Relaxed structures: InGaSe2

The amount of Pb in InGaSe2 was varied, by putting it in place of one In atom in cells of 32 and 16 atoms. In each cell the atoms and the lattice relaxed.

InGaSe2 (Pmn21), relaxed in PBEsol+D3(BJ) (SIESTA):
{"group": "Pmn2_1", "cell": {"a": 3.959, "b": 4.248, "c": 10.698}, "sites": [["Ga", "2a", 0, 0.8849, 0.1212], ["In", "2a", 0, 0.6691, 0.8906], ["Se", "2a", 0, 0.746, 0.6413], ["Se", "2a", 0, 0.7612, 0.347]]}

Pb substituting for In in InGaSe2 (Pmn21), 12.5% Pb, relaxed in PBEsol (VASP):
32
Lattice="0 -8.7696 -0.0017 7.9616 -4.3848 -0.0009 0 4.3855 10.77" pbc="T T T"
Ga 3.986 -9.278 1.29
Ga 7.947 -9.279 1.3
Ga 3.996 -4.894 1.301
Ga 7.956 -4.893 1.291
Se 1.99 -7.739 1.383
Se 5.966 -7.735 1.499
Se 5.976 -3.35 1.499
Se 1.99 -3.38 1.559
Se 7.91 -9.854 3.698
Se 4.033 -5.469 3.699
Se 0.003 -1.113 3.693
Se 3.978 -1.113 3.693
Pb 1.99 -7.383 4.176
In 5.986 -7.335 4.167
In 5.957 -2.95 4.168
In 1.99 -2.925 4.2
Ga 5.99 -8.238 6.7
Ga 1.99 -3.874 6.692
Ga 5.952 -3.853 6.701
Se 0.011 -5.435 6.911
Se 3.97 -5.435 6.911
Se 7.958 -5.373 6.932
Se 3.984 -0.988 6.933
Ga 1.99 0.57 6.95
Se 5.986 -7.668 9.109
Se 1.99 -3.267 9.086
Se 5.956 -3.283 9.11
Se 1.99 1.125 9.312
In 7.953 -5.87 9.584
In 4.015 -5.846 9.573
In 3.989 -1.486 9.585
In 7.927 -1.461 9.574

Pb substituting for In in InGaSe2 (Pmn21), 12.5% Pb, relaxed in PBEsol+D3(BJ) (SIESTA):
32
Lattice="0 -8.3644 0.0119 7.9304 -4.1822 0.0059 0 4.1662 10.8524" pbc="T T T"
Ga 3.96 -8.868 1.323
Ga 7.914 -8.858 1.326
Ga 3.982 -4.676 1.32
Ga 0.005 -0.503 1.311
Se 1.983 -7.265 1.438
Se 5.934 -7.269 1.499
Se 1.983 -3.104 1.549
Se 5.961 -3.086 1.493
Se 7.881 -9.319 3.775
Se 7.92 -5.195 3.762
Se 4.014 -5.137 3.769
Se 3.976 -1.012 3.756
In 5.939 -7.08 4.209
In 1.983 -2.882 4.242
In 5.957 -2.898 4.203
Pb 1.983 -7.093 4.273
Ga 5.931 -3.671 6.749
Ga 5.964 -7.853 6.755
Ga 1.983 -3.689 6.759
Se 0.017 -5.306 6.941
Se 3.948 -5.306 6.941
Se 3.967 -1.079 6.947
Se 7.929 -5.261 6.952
Ga 1.983 0.495 7.003
Se 5.955 -7.396 9.207
Se 1.983 -3.202 9.204
Se 5.94 -3.214 9.201
Se 1.983 0.988 9.389
In 7.905 -1.319 9.648
In 3.99 -5.501 9.654
In 7.918 -5.537 9.67
In 3.978 -1.355 9.664

Pb substituting for In in InGaSe2 (Pmn21), 25% Pb, relaxed in PBEsol (VASP):
16
Lattice="-3.9955 4.3054 -0.005 -3.9955 -4.3054 0.005 3.9955 -0.0112 10.9476" pbc="T T T"
Ga -4.01 -0.49 1.303
Ga 0.015 -0.49 1.303
Se -5.993 1.077 1.377
Se -1.998 1.02 1.579
Se -4.028 -1.061 3.72
Se 0.032 -1.061 3.72
Pb -1.998 -3.036 4.216
In -1.998 1.372 4.252
Ga -1.998 0.509 6.797
Se -3.976 -1.042 7.029
Se -0.019 -1.042 7.029
Ga 1.998 0.579 7.09
Se -1.998 1.08 9.216
Se 1.998 1.035 9.491
In 0.007 -1.423 9.731
In -0.007 2.883 9.726

Pb substituting for In in InGaSe2 (Pmn21), 25% Pb, relaxed in PBEsol+D3(BJ) (SIESTA):
16
Lattice="-3.9751 4.1585 -0.0299 -3.9751 -4.1585 0.0299 3.9751 -0.074 10.9879" pbc="T T T"
Ga -4.005 -0.467 1.304
Ga 0.03 -0.467 1.304
Se -5.963 1.149 1.397
Se -1.988 1.072 1.561
Se -4.022 -0.974 3.749
Se 0.047 -0.974 3.749
Pb -1.988 -2.935 4.317
In -1.988 1.227 4.263
Ga -1.988 0.463 6.813
Se -3.94 -1.169 7.033
Se -0.035 -1.169 7.033
Ga 1.988 0.478 7.084
Se -1.988 0.932 9.264
Se 1.988 0.866 9.512
In 0.011 2.767 9.746
In -0.011 -1.392 9.776
